Relaxed structures: RhPt

One point defect at a time was put into RhPt: Rh vacancy; Pt vacancy; Rh-on-Pt antisite. The perfect cell has 32 atoms. Its lattice was held, and the atoms relaxed.

A neutral Rh-on-Pt antisite in RhPt (R-3m), 32-atom cell, relaxed in PBEsol (VASP):
{"group": "R-3m", "cell": {"a": 10.908, "c": 13.283}, "sites": [["Pt", "9e", 0, 0.5, 0], ["Pt", "18f", 0, 0.2485, 0], ["Pt", "18h", 0.0835, 0.167, 0.6668], ["Rh", "3a", 0, 0, 0], ["Rh", "3b", 0, 0, 0.5], ["Rh", "9d", 0, 0.5, 0.5], ["Rh", "18g", 0, 0.2505, 0.5], ["Rh", "18h", 0.0827, 0.1653, 0.1656]]}
